Relaxed structures: Li2Ag4ZnPb

Biaxial strain was applied to Li2Ag4ZnPb in the (0001) plane. Positive strain is tensile. Indices refer to the conventional cell of the ordered crystal (R-3m). The atoms and the rest of the lattice relaxed, so that the only stress is the imposed one.

Li2Ag4ZnPb (R-3m), -1.2% biaxial strain in the (0001) plane, relaxed in PBE (GPAW):
{"group": "R-3m", "cell": {"a": 4.569, "c": 23.496}, "sites": [["Ag", "6c", 0, 0, 0.1124], ["Ag", "6c", 0, 0, 0.3678], ["Li", "6c", 0, 0, 0.2498], ["Pb", "3b", 0, 0, 0.5], ["Zn", "3a", 0, 0, 0]]}

Li2Ag4ZnPb (R-3m), -2.4% biaxial strain in the (0001) plane, relaxed in PBE (GPAW) (doubtful):
{"group": "R-3m", "cell": {"a": 4.514, "c": 23.805}, "sites": [["Ag", "6c", 0, 0, 0.1111], ["Ag", "6c", 0, 0, 0.3684], ["Li", "6c", 0, 0, 0.2508], ["Pb", "3b", 0, 0, 0.5], ["Zn", "3a", 0, 0, 0]]}

Li2Ag4ZnPb (R-3m), -3.6% biaxial strain in the (0001) plane, relaxed in PBE (GPAW):
{"group": "R-3m", "cell": {"a": 4.458, "c": 24.32}, "sites": [["Ag", "6c", 0, 0, 0.1092], ["Ag", "6c", 0, 0, 0.369], ["Li", "6c", 0, 0, 0.2528], ["Pb", "3b", 0, 0, 0.5], ["Zn", "3a", 0, 0, 0]]}

Li2Ag4ZnPb (R-3m), -3.6% biaxial strain in the (0001) plane, other dimensions held, relaxed in PBE (GPAW):
{"group": "R-3m", "cell": {"a": 4.458, "c": 23.283}, "sites": [["Ag", "6c", 0, 0, 0.1121], ["Ag", "6c", 0, 0, 0.3686], ["Li", "6c", 0, 0, 0.2501], ["Pb", "3b", 0, 0, 0.5], ["Zn", "3a", 0, 0, 0]]}
